Relaxed structures: Bi4Te3

In Bi4Te3, one Bi atom in 16 (3-fold site) was replaced by Mg, Ti or Cd. All runs used one cell of 28 atoms, in which the atoms and the lattice relaxed.

Bi4Te3 (R-3m), relaxed in vdW-DF3-opt2 (Quantum ESPRESSO):
{"group": "R-3m", "cell": {"a": 4.474, "c": 41.951}, "sites": [["Bi", "6c", 0, 0, 0.1468], ["Bi", "6c", 0, 0, 0.2857], ["Te", "3a", 0, 0, 0], ["Te", "6c", 0, 0, 0.4218]]}

Mg substituting for Bi (3-fold site) in Bi4Te3 (R-3m), 1 in 16, relaxed in r2SCAN (our DFT code):
{"group": "R3m", "cell": {"a": 8.908, "c": 42.658}, "sites": [["Bi", "3a", 0, 0, 0.2122], ["Bi", "3a", 0, 0, 0.3527], ["Bi", "3a", 0, 0, 0.7853], ["Bi", "9b", 0.0042, 0.5021, 0.2152], ["Bi", "9b", 0.0045, 0.5023, 0.7859], ["Bi", "9b", 0.0056, 0.5028, 0.6492], ["Bi", "9b", 0.0265, 0.5133, 0.3497], ["Mg", "3a", 0, 0, 0.6372], ["Te", "3a", 0, 0, 0.0778], ["Te", "3a", 0, 0, 0.5001], ["Te", "3a", 0, 0, 0.9208], ["Te", "9b", 0.1676, 0.3352, 0.4132], ["Te", "9b", 0.1695, 0.3391, 0.8352], ["Te", "9b", 0.1719, 0.3437, 0.2561]]}

Mg substituting for Bi (3-fold site) in Bi4Te3 (R-3m), 1 in 16, relaxed in PBEsol (our DFT code):
{"group": "R3m", "cell": {"a": 8.798, "c": 41.343}, "sites": [["Bi", "3a", 0, 0, 0.1462], ["Bi", "3a", 0, 0, 0.2861], ["Bi", "3a", 0, 0, 0.7141], ["Bi", "9b", 0.1689, 0.3379, 0.618], ["Bi", "9b", 0.1699, 0.3399, 0.1849], ["Bi", "9b", 0.1707, 0.3413, 0.0489], ["Bi", "9b", 0.1803, 0.3607, 0.4814], ["Mg", "3a", 0, 0, 0.8636], ["Te", "3a", 0, 0, 0.0007], ["Te", "3a", 0, 0, 0.4274], ["Te", "3a", 0, 0, 0.5771], ["Te", "9b", 0.0023, 0.5011, 0.4224], ["Te", "9b", 0.0049, 0.5024, 0.9981], ["Te", "9b", 0.008, 0.504, 0.5745]]}

Mg substituting for Bi (3-fold site) in Bi4Te3 (R-3m), 1 in 16, relaxed in r2SCAN+D3(BJ) (our DFT code):
{"group": "R3m", "cell": {"a": 8.842, "c": 42.096}, "sites": [["Bi", "3a", 0, 0, 0.147], ["Bi", "3a", 0, 0, 0.287], ["Bi", "3a", 0, 0, 0.7145], ["Bi", "9b", 0.1688, 0.3376, 0.618], ["Bi", "9b", 0.1695, 0.3389, 0.0481], ["Bi", "9b", 0.1698, 0.3395, 0.1843], ["Bi", "9b", 0.1807, 0.3614, 0.483], ["Mg", "3a", 0, 0, 0.8632], ["Te", "3a", 0, 0, 0.0002], ["Te", "3a", 0, 0, 0.4241], ["Te", "3a", 0, 0, 0.5784], ["Te", "9b", 0.0021, 0.501, 0.4211], ["Te", "9b", 0.0052, 0.5026, 0.9981], ["Te", "9b", 0.0099, 0.5049, 0.5761]]}

Ti substituting for Bi (3-fold site) in Bi4Te3 (R-3m), 1 in 16, spin-polarized, relaxed in PBEsol (our DFT code):
{"group": "R3m", "cell": {"a": 8.873, "c": 40.386}, "sites": [["Bi", "3a", 0, 0, 0.215], ["Bi", "3a", 0, 0, 0.6454], ["Bi", "3a", 0, 0, 0.7883], ["Bi", "9b", 0.1683, 0.3366, 0.5489], ["Bi", "9b", 0.1684, 0.3368, 0.1163], ["Bi", "9b", 0.1689, 0.3379, 0.6849], ["Bi", "9b", 0.1927, 0.3853, 0.9859], ["Te", "3a", 0, 0, 0.0756], ["Te", "3a", 0, 0, 0.499], ["Te", "3a", 0, 0, 0.9247], ["Te", "9b", 0.0014, 0.5007, 0.4972], ["Te", "9b", 0.0031, 0.5015, 0.9232], ["Te", "9b", 0.0132, 0.5066, 0.0713], ["Ti", "3a", 0, 0, 0.369]]}

Ti substituting for Bi (3-fold site) in Bi4Te3 (R-3m), 1 in 16, spin-polarized, relaxed in r2SCAN+D3(BJ) (our DFT code):
{"group": "R3m", "cell": {"a": 8.861, "c": 41.703}, "sites": [["Bi", "3a", 0, 0, 0.2156], ["Bi", "3a", 0, 0, 0.6466], ["Bi", "3a", 0, 0, 0.7885], ["Bi", "9b", 0.168, 0.336, 0.5479], ["Bi", "9b", 0.168, 0.336, 0.6849], ["Bi", "9b", 0.1687, 0.3374, 0.1168], ["Bi", "9b", 0.1886, 0.3772, 0.986], ["Te", "3a", 0, 0, 0.0773], ["Te", "3a", 0, 0, 0.4992], ["Te", "3a", 0, 0, 0.9224], ["Te", "9b", 0.002, 0.501, 0.9215], ["Te", "9b", 0.0048, 0.5024, 0.4973], ["Te", "9b", 0.016, 0.508, 0.0739], ["Ti", "3a", 0, 0, 0.3657]]}

Cd substituting for Bi (3-fold site) in Bi4Te3 (R-3m), 1 in 16, relaxed in r2SCAN (our DFT code):
{"group": "R3m", "cell": {"a": 8.925, "c": 43.115}, "sites": [["Bi", "3a", 0, 0, 0.2128], ["Bi", "3a", 0, 0, 0.6481], ["Bi", "3a", 0, 0, 0.7855], ["Bi", "9b", 0.1668, 0.3336, 0.9826], ["Bi", "9b", 0.1675, 0.335, 0.1199], ["Bi", "9b", 0.1678, 0.3355, 0.6859], ["Bi", "9b", 0.1679, 0.3359, 0.5474], ["Cd", "3a", 0, 0, 0.3486], ["Te", "3a", 0, 0, 0.0809], ["Te", "3a", 0, 0, 0.5004], ["Te", "3a", 0, 0, 0.9215], ["Te", "9b", 0.0012, 0.5006, 0.9194], ["Te", "9b", 0.0028, 0.5014, 0.4993], ["Te", "9b", 0.0061, 0.5031, 0.0796]]}

Cd substituting for Bi (3-fold site) in Bi4Te3 (R-3m), 1 in 16, relaxed in PBEsol (our DFT code):
{"group": "R3m", "cell": {"a": 8.819, "c": 41.267}, "sites": [["Bi", "3a", 0, 0, 0.2136], ["Bi", "3a", 0, 0, 0.6463], ["Bi", "3a", 0, 0, 0.7845], ["Bi", "9b", 0.1682, 0.3363, 0.1185], ["Bi", "9b", 0.1685, 0.337, 0.686], ["Bi", "9b", 0.1696, 0.3392, 0.5487], ["Bi", "9b", 0.174, 0.3479, 0.9812], ["Cd", "3a", 0, 0, 0.3578], ["Te", "3a", 0, 0, 0.0775], ["Te", "3a", 0, 0, 0.5008], ["Te", "3a", 0, 0, 0.9271], ["Te", "9b", 0.0021, 0.5011, 0.9224], ["Te", "9b", 0.0053, 0.5027, 0.4988], ["Te", "9b", 0.009, 0.5045, 0.0753]]}

Cd substituting for Bi (3-fold site) in Bi4Te3 (R-3m), 1 in 16, relaxed in vdW-DF3-opt2 (Quantum ESPRESSO):
{"group": "R3m", "cell": {"a": 8.904, "c": 41.68}, "sites": [["Bi", "3a", 0, 0, 0.2135], ["Bi", "3a", 0, 0, 0.6465], ["Bi", "3a", 0, 0, 0.7846], ["Bi", "9b", 0.168, 0.336, 0.1186], ["Bi", "9b", 0.1683, 0.3366, 0.6859], ["Bi", "9b", 0.1691, 0.3382, 0.5486], ["Bi", "9b", 0.1725, 0.345, 0.9813], ["Cd", "3a", 0, 0, 0.3566], ["Te", "3a", 0, 0, 0.0778], ["Te", "3a", 0, 0, 0.5007], ["Te", "3a", 0, 0, 0.9265], ["Te", "9b", 0.002, 0.501, 0.9221], ["Te", "9b", 0.005, 0.5025, 0.4989], ["Te", "9b", 0.0085, 0.5043, 0.0758]]}

Cd substituting for Bi (3-fold site) in Bi4Te3 (R-3m), 1 in 16, relaxed in r2SCAN+D3(BJ) (our DFT code):
{"group": "R3m", "cell": {"a": 8.851, "c": 42.281}, "sites": [["Bi", "3a", 0, 0, 0.2151], ["Bi", "3a", 0, 0, 0.3528], ["Bi", "3a", 0, 0, 0.7868], ["Bi", "9b", 0.0027, 0.5013, 0.2143], ["Bi", "9b", 0.0034, 0.5017, 0.6479], ["Bi", "9b", 0.0044, 0.5022, 0.7853], ["Bi", "9b", 0.0113, 0.5056, 0.3509], ["Cd", "3a", 0, 0, 0.6448], ["Te", "3a", 0, 0, 0.0759], ["Te", "3a", 0, 0, 0.4995], ["Te", "3a", 0, 0, 0.9208], ["Te", "9b", 0.1676, 0.3351, 0.4127], ["Te", "9b", 0.1688, 0.3376, 0.8344], ["Te", "9b", 0.1708, 0.3416, 0.256]]}
